Relaxed structures: Ru2Si

One point defect at a time was put into Ru2Si: Ru-on-Si antisite; Ru vacancy (site 2 of 2). The perfect cell has 24 atoms. Its lattice was held, and the atoms relaxed.

A neutral Ru-on-Si antisite in Ru2Si (Pnma), 24-atom cell, relaxed in PBEsol (Quantum ESPRESSO):
24
Lattice="-5.2324 3.9919 0 5.2324 3.9919 0 0 -3.9919 -7.3799" pbc="T T T"
Ru 0.859 -1.047 -6.906
Ru 0.859 3.043 -6.906
Si -1.629 -1.044 -6.654
Si -1.629 3.04 -6.654
Ru -2.712 0.998 -5.819
Ru 2.498 0.998 -5.774
Ru -0.116 0.998 -5.236
Ru -0.087 4.99 -5.231
Si 1.063 -0.997 -4.432
Si 1.063 2.993 -4.432
Ru -1.692 2.983 -4.166
Ru 3.54 3.004 -4.166
Ru -3.454 0.998 -3.253
Ru 1.704 0.998 -3.209
Si -1.064 4.99 -2.968
Si -1.025 0.998 -2.932
Ru -5.07 2.867 -2.056
Ru 0.162 3.121 -2.056
Ru 2.739 2.933 -1.603
Ru -2.494 3.055 -1.603
Ru 1.51 4.99 -0.809
Si 1.561 0.998 -0.739
Ru -0.889 0.998 -0.518
Ru -0.93 4.99 -0.436

A neutral Ru vacancy (site 2 of 2) in Ru2Si (Pnma), 24-atom cell, relaxed in PBEsol (Quantum ESPRESSO):
23
Lattice="-5.2324 3.9919 0 5.2324 3.9919 0 0 -3.9919 -7.3799" pbc="T T T"
Ru 0.916 -0.983 -6.873
Ru 0.916 2.979 -6.873
Si -1.482 -1.103 -6.709
Si -1.482 3.099 -6.709
Ru -2.663 0.998 -5.874
Ru 2.556 0.998 -5.825
Ru -0.074 4.99 -5.288
Ru -0.097 0.998 -5.243
Si 1.017 -0.985 -4.391
Si 1.017 2.981 -4.391
Ru -1.751 2.988 -4.187
Ru 3.481 3 -4.187
Ru -3.505 0.998 -3.24
Ru 1.777 0.998 -3.2
Si -1.021 4.99 -2.974
Si -1.096 0.998 -2.838
Ru 0.071 -0.965 -2.079
Ru 0.071 2.961 -2.079
Ru -2.527 3.01 -1.561
Ru 2.705 2.978 -1.561
Si 1.346 0.998 -0.751
Si 1.554 4.99 -0.781
Ru -0.853 4.99 -0.468
